Relaxed structures: Y2O3

In Y2O3, every Y atom was replaced by La or Lu. Each began in the structure of Y2O3, and the atoms and the lattice relaxed within its symmetry.

La2O3 (P-3m1), held on the lattice of Y2O3, relaxed in PBEsol (VASP):
{"group": "P-3m1", "cell": {"a": 3.637, "c": 5.783}, "sites": [["La", "2d", "1/3", "2/3", 0.2368], ["O", "1a", 0, 0, 0], ["O", "2d", "1/3", "2/3", 0.6402]]}
